Relaxed structures: GeO2

Biaxial strain was applied to GeO2 in the (110) plane. Positive strain is tensile. The atoms and the rest of the lattice relaxed, so that the only stress is the imposed one.

GeO2 (P42/mnm), +0.75% biaxial strain in the (110) plane, relaxed in PBE (Quantum ESPRESSO):
{"group": "Cmmm", "cell": {"a": 6.335, "b": 6.396, "c": 2.928}, "sites": [["Ge", "2a", 0, 0, 0], ["Ge", "2c", 0, 0.5, 0.5], ["O", "4g", 0.1926, 0.5, 0], ["O", "4j", 0, 0.1924, 0.5]]}

GeO2 (P42/mnm), +1.5% biaxial strain in the (110) plane, relaxed in PBE (Quantum ESPRESSO):
{"group": "Cmmm", "cell": {"a": 6.321, "b": 6.444, "c": 2.95}, "sites": [["Ge", "2a", 0, 0, 0], ["Ge", "2c", 0, 0.5, 0.5], ["O", "4g", 0.1924, 0.5, 0], ["O", "4j", 0, 0.192, 0.5]]}

GeO2 (P42/mnm), +2.25% biaxial strain in the (110) plane, relaxed in PBE (Quantum ESPRESSO):
{"group": "Cmmm", "cell": {"a": 6.308, "b": 6.492, "c": 2.971}, "sites": [["Ge", "2a", 0, 0, 0], ["Ge", "2c", 0, 0.5, 0.5], ["O", "4g", 0.1921, 0.5, 0], ["O", "4j", 0, 0.1916, 0.5]]}

GeO2 (P42/mnm), +2.25% biaxial strain in the (110) plane, other dimensions held, relaxed in PBE (Quantum ESPRESSO):
{"group": "Cmmm", "cell": {"a": 6.349, "b": 6.492, "c": 2.971}, "sites": [["Ge", "2a", 0, 0, 0], ["Ge", "2c", 0, 0.5, 0.5], ["O", "4g", 0.1918, 0.5, 0], ["O", "4j", 0, 0.1913, 0.5]]}
